Relaxed structures: Sc2AlAs3

Films of Sc2AlAs3 with (001) faces were cut to different thicknesses. Each has the bulk's composition, and bare surfaces. Indices refer to the conventional cell of the ordered crystal (Immm). On the cubic axes of the simpler crystal in which Al and Sc aren't told apart, (001) is of the type {110}. The in-plane lattice was held at the bulk's, and all atoms relaxed.

The (001) surface of Sc2AlAs3 (Immm), 5.7 Å film, relaxed in PBE (GPAW):
6
Lattice="5.4834 0 0 0 3.8278 0 0 0 16.8696" pbc="T T F"
As 0 1.914 6.488
Sc 2.742 1.914 6.682
Al 0 0 8.435
As 2.742 0 8.435
Sc 2.742 1.914 10.188
As 0 1.914 10.382

The (001) surface of Sc2AlAs3 (Immm), 11.5 Å film, relaxed in PBE (GPAW):
12
Lattice="5.4834 0 0 0 3.8278 0 0 0 22.6184" pbc="T T F"
As 0 1.914 6.372
Sc 2.742 1.914 6.858
Al 0 0 8.082
As 2.742 0 8.571
As 0 1.914 10.144
Sc 2.742 1.914 10.578
Sc 0 0 12.04
As 2.742 0 12.474
As 0 1.914 14.047
Al 2.742 1.914 14.537
Sc 0 0 15.76
As 2.742 0 16.246

The (001) surface of Sc2AlAs3 (Immm), 17.2 Å film, relaxed in PBE (GPAW):
18
Lattice="5.4834 0 0 0 3.8278 0 0 0 28.3672" pbc="T T F"
As 0 1.914 6.381
Sc 2.742 1.914 6.81
Al 0 0 8.12
As 2.742 0 8.529
As 0 1.914 10.184
Sc 2.742 1.914 10.485
Sc 0 0 12.205
As 2.742 0 12.397
As 0 1.914 14.184
Al 2.742 1.914 14.184
As 2.742 0 15.97
Sc 0 0 16.162
Sc 2.742 1.914 17.882
As 0 1.914 18.183
As 2.742 0 19.838
Al 0 0 20.248
Sc 2.742 1.914 21.557
As 0 1.914 21.986
